Relaxed structures: Li2SnO3

Films of Li2SnO3 with (100) faces were cut to different thicknesses. Each has the bulk's composition, and bare surfaces. The in-plane lattice was held at the bulk's, and all atoms relaxed.

The (100) surface of Li2SnO3 (Cmc21), 5.0 Å film, relaxed in PBEsol (Quantum ESPRESSO):
12
Lattice="5.5986 0 0 0 5.0891 0 0 0 16.6337" pbc="T T F"
Li 0.816 2.426 6.617
Li 4.783 4.971 6.617
O 0.908 0.575 6.667
O 4.691 3.119 6.667
Sn 1.703 0.001 8.317
O 3.677 0.52 8.317
Sn 3.896 2.545 8.317
O 1.922 3.065 8.317
O 0.908 0.575 9.967
Li 0.816 2.426 10.017
O 4.691 3.119 9.967
Li 4.783 4.971 10.017

The (100) surface of Li2SnO3 (Cmc21), 10.1 Å film, relaxed in PBEsol (Quantum ESPRESSO):
24
Lattice="5.5986 0 0 0 5.0891 0 0 0 21.6608" pbc="T T F"
Li 0.834 2.439 6.612
Li 4.764 4.983 6.612
O 0.879 0.593 6.669
O 4.72 3.138 6.669
O 3.665 0.519 8.257
Sn 3.9 2.536 8.291
O 1.933 3.063 8.257
Sn 1.698 5.08 8.291
O 0.938 0.525 9.98
O 4.661 3.07 9.98
Li 0.888 2.457 10.146
Li 4.711 5.001 10.146
Li 3.687 2.457 11.515
Li 1.911 5.001 11.515
O 3.737 0.525 11.68
O 1.862 3.07 11.68
O 0.866 0.519 13.404
Sn 1.101 2.536 13.37
O 4.733 3.063 13.404
Sn 4.498 5.08 13.37
O 3.678 0.593 14.992
Li 3.634 2.439 15.049
O 1.92 3.138 14.992
Li 1.965 4.983 15.049

The (100) surface of Li2SnO3 (Cmc21), 15.1 Å film, relaxed in PBEsol (Quantum ESPRESSO):
36
Lattice="5.5986 0 0 0 5.0891 0 0 0 26.6879" pbc="T T F"
Li 0.835 2.443 6.614
Li 4.764 4.988 6.614
O 0.879 0.597 6.67
O 4.719 3.142 6.67
O 3.664 0.524 8.262
Sn 3.902 2.541 8.294
O 1.935 3.069 8.262
Sn 1.696 5.086 8.294
O 0.929 0.533 9.979
O 4.669 3.077 9.979
Li 0.899 2.466 10.141
Li 4.7 5.011 10.141
Li 3.706 2.461 11.52
Li 1.893 5.005 11.52
O 3.715 0.531 11.679
O 1.884 3.075 11.679
O 0.864 0.499 13.344
Sn 1.1 2.513 13.344
O 4.734 3.044 13.344
Sn 4.498 5.058 13.344
O 3.715 0.531 15.009
O 1.884 3.075 15.009
Li 3.706 2.461 15.168
Li 1.893 5.005 15.168
Li 0.899 2.466 16.547
Li 4.7 5.011 16.547
O 0.929 0.533 16.708
O 4.669 3.077 16.708
O 3.664 0.524 18.426
Sn 3.902 2.541 18.394
O 1.935 3.069 18.426
Sn 1.696 5.086 18.394
O 0.879 0.597 20.018
O 4.719 3.142 20.018
Li 0.835 2.443 20.074
Li 4.764 4.988 20.074
